Tetragonal EuCo9In2 from first principles

The starting structure is that of NdNi9In2 (P4/mbm), with Nd replaced by Eu, and Ni replaced by Co.

Method
VASP relaxed the atoms and the lattice in PBE+U, with PBE PAW potentials (Co, In_d, Eu), a 520 eV cutoff, Gaussian smearing of 0.1 eV, U = 6 eV on Eu f and 3×3×6 k-points along the computed cell's own vectors. The spins are collinear and spin–orbit coupling is left out, so no moment has an orbital part. An atom's moment is the part within a sphere round it, so the atoms' moments needn't add up to the cell's. In a test, such moments on V to Ni lay typically 0.2 to 0.4 μB from measured ordered moments.

Computing times, on virtual CPUs of a shared Intel Xeon server
Method | k-points | Work | Runs | Total CPU time
PBE+U (VASP) | 3×3×6 | 1 cell of 24 atoms, relaxed | 3 | 16 h
A total includes any relaxation, mostly from another method's geometry, and further runs for band edges, spin states, other properties or references, whose cells and meshes can differ.

The PBE+U formation energy is against the pure elements, each relaxed by the same method, and has no fitted corrections. In a test on known compounds, such values lay typically 0.05 eV per atom from measured enthalpies, and over 0.18 in one case of ten.

Results
Property | Method and value
Net spin moment of the 24-atom cell | PBE+U gives 11.43 μB
Formation energy | PBE+U gives 0.046 eV/atom
Volume | PBE+U gives 14.08 Å³ per atom

In PBE+U the state given has antiparallel spins that don't cancel, and no gap or one of under 0.1 eV. Its spins started with sizes of 2.5 μB on Co and 7 μB on Eu. The crystal was relaxed from a start with the spin of Eu opposed to those of the 3d metals. No other order was tried, so the true one is left open. The relaxation kept the symmetry of the atoms and their starting spins. Any distortions of under 0.02 Å were then averaged out.

As the formation energy is positive, the crystal is unstable against its elements in this method.

Structure
The crystal is tetragonal (P4/mbm). Its 24-atom cell in fractional coordinates:
a, b, c = 8.276, 8.276, 4.932 Å; α, β, γ = 90°, 90°, 90°
Co 0.174 0.674 0.7522
Co 0.826 0.326 0.7522
Co 0.326 0.174 0.7522
Co 0.674 0.826 0.7522
Co 0.826 0.326 0.2478
Co 0.174 0.674 0.2478
Co 0.674 0.826 0.2478
Co 0.326 0.174 0.2478
Co 0.7083 0.5714 0.5
Co 0.2917 0.4286 0.5
Co 0.7917 0.0714 0.5
Co 0.2083 0.9286 0.5
Co 0.5714 0.2917 0.5
Co 0.4286 0.7083 0.5
Co 0.0714 0.2083 0.5
Co 0.9286 0.7917 0.5
Co 0 0.5 0.5
Co 0.5 0 0.5
In 0.6257 0.1257 0
In 0.3743 0.8743 0
In 0.8743 0.6257 0
In 0.1257 0.3743 0
Eu 0.5 0.5 0
Eu 0 0 0

Spin moments in μB, in the same order of atoms:
PBE+U: 1.39 1.39 1.39 1.39 1.39 1.39 1.39 1.39 1.58 1.58 1.58 1.58 1.58 1.58 1.58 1.58 1.52 1.52 −0.07 −0.07 −0.07 −0.07 −6.71 −6.71